Relaxed structures: Zr4TiIn5

One point defect at a time was put into Zr4TiIn5: Ti vacancy; In-on-Ti antisite; Zr vacancy (site 2 of 2). The perfect cell has 40 atoms. Its lattice was held, and the atoms relaxed.

A neutral Ti vacancy in Zr4TiIn5 (P4/mmm), 40-atom cell, relaxed in r2SCAN:
{"group": "I4/mmm", "cell": {"a": 6.226, "c": 44.017}, "sites": [["In", "8f", 0.25, 0.25, 0.25], ["In", "16m", 0.2464, 0.2464, 0.0447], ["In", "16m", 0.2497, 0.2497, 0.3527], ["Ti", "2b", 0, 0, 0.5], ["Ti", "4c", 0, 0.5, 0], ["Zr", "4e", 0, 0, 0.0968], ["Zr", "4e", 0, 0, 0.1984], ["Zr", "4e", 0, 0, 0.3014], ["Zr", "4e", 0, 0, 0.4037], ["Zr", "8g", 0, 0.5, 0.0949], ["Zr", "8g", 0, 0.5, 0.1992]]}

A neutral Ti vacancy in Zr4TiIn5 (P4/mmm), 40-atom cell, relaxed in PBEsol:
{"group": "I4/mmm", "cell": {"a": 6.168, "c": 43.48}, "sites": [["In", "8f", 0.25, 0.25, 0.25], ["In", "16m", 0.2461, 0.2461, 0.0447], ["In", "16m", 0.2498, 0.2498, 0.3527], ["Ti", "2b", 0, 0, 0.5], ["Ti", "4c", 0, 0.5, 0], ["Zr", "4e", 0, 0, 0.0967], ["Zr", "4e", 0, 0, 0.1984], ["Zr", "4e", 0, 0, 0.3014], ["Zr", "4e", 0, 0, 0.4038], ["Zr", "8g", 0, 0.5, 0.0949], ["Zr", "8g", 0, 0.5, 0.1991]]}

A neutral In-on-Ti antisite in Zr4TiIn5 (P4/mmm), 40-atom cell, relaxed in r2SCAN:
{"group": "I4/mmm", "cell": {"a": 6.226, "c": 44.017}, "sites": [["In", "2a", 0, 0, 0], ["In", "8f", 0.25, 0.25, 0.25], ["In", "16m", 0.245, 0.245, 0.4521], ["In", "16m", 0.2492, 0.2492, 0.1491], ["Ti", "2b", 0, 0, 0.5], ["Ti", "4c", 0, 0.5, 0], ["Zr", "4e", 0, 0, 0.0992], ["Zr", "4e", 0, 0, 0.199], ["Zr", "4e", 0, 0, 0.3011], ["Zr", "4e", 0, 0, 0.3999], ["Zr", "8g", 0, 0.5, 0.0978], ["Zr", "8g", 0, 0.5, 0.1998]]}

A neutral In-on-Ti antisite in Zr4TiIn5 (P4/mmm), 40-atom cell, relaxed in PBEsol:
{"group": "I4/mmm", "cell": {"a": 6.168, "c": 43.48}, "sites": [["In", "2a", 0, 0, 0], ["In", "8f", 0.25, 0.25, 0.25], ["In", "16m", 0.2452, 0.2452, 0.4521], ["In", "16m", 0.2491, 0.2491, 0.1491], ["Ti", "2b", 0, 0, 0.5], ["Ti", "4c", 0, 0.5, 0], ["Zr", "4e", 0, 0, 0.0991], ["Zr", "4e", 0, 0, 0.1991], ["Zr", "4e", 0, 0, 0.301], ["Zr", "4e", 0, 0, 0.3999], ["Zr", "8g", 0, 0.5, 0.0978], ["Zr", "8g", 0, 0.5, 0.1998]]}

A neutral Zr vacancy (site 2 of 2) in Zr4TiIn5 (P4/mmm), 40-atom cell, relaxed in r2SCAN:
{"group": "I4mm", "cell": {"a": 6.226, "c": 44.017}, "sites": [["In", "8c", 0.2459, 0.2459, 0.2486], ["In", "8c", 0.2461, 0.2461, 0.1495], ["In", "8c", 0.2498, 0.2498, 0.8512], ["In", "8c", 0.2499, 0.2499, 0.5468], ["In", "8c", 0.25, 0.25, 0.9539], ["Ti", "2a", 0, 0, 0.0006], ["Ti", "2a", 0, 0, 0.5005], ["Ti", "4b", 0, 0.5, 0.4999], ["Zr", "2a", 0, 0, 0.0971], ["Zr", "2a", 0, 0, 0.3009], ["Zr", "2a", 0, 0, 0.4023], ["Zr", "2a", 0, 0, 0.5974], ["Zr", "2a", 0, 0, 0.6992], ["Zr", "2a", 0, 0, 0.8004], ["Zr", "2a", 0, 0, 0.9024], ["Zr", "4b", 0, 0.5, 0.0991], ["Zr", "4b", 0, 0.5, 0.1991], ["Zr", "4b", 0, 0.5, 0.2988], ["Zr", "4b", 0, 0.5, 0.403]]}

A neutral Zr vacancy (site 2 of 2) in Zr4TiIn5 (P4/mmm), 40-atom cell, relaxed in PBEsol:
{"group": "I4mm", "cell": {"a": 6.168, "c": 43.48}, "sites": [["In", "8c", 0.2456, 0.2456, 0.2485], ["In", "8c", 0.2458, 0.2458, 0.1495], ["In", "8c", 0.2497, 0.2497, 0.8513], ["In", "8c", 0.2498, 0.2498, 0.5468], ["In", "8c", 0.25, 0.25, 0.4539], ["Ti", "2a", 0, 0, 0.0006], ["Ti", "2a", 0, 0, 0.5005], ["Ti", "4b", 0, 0.5, 0], ["Zr", "2a", 0, 0, 0.097], ["Zr", "2a", 0, 0, 0.3009], ["Zr", "2a", 0, 0, 0.4023], ["Zr", "2a", 0, 0, 0.5974], ["Zr", "2a", 0, 0, 0.6992], ["Zr", "2a", 0, 0, 0.8004], ["Zr", "2a", 0, 0, 0.9025], ["Zr", "4b", 0, 0.5, 0.099], ["Zr", "4b", 0, 0.5, 0.1991], ["Zr", "4b", 0, 0.5, 0.2989], ["Zr", "4b", 0, 0.5, 0.403]]}
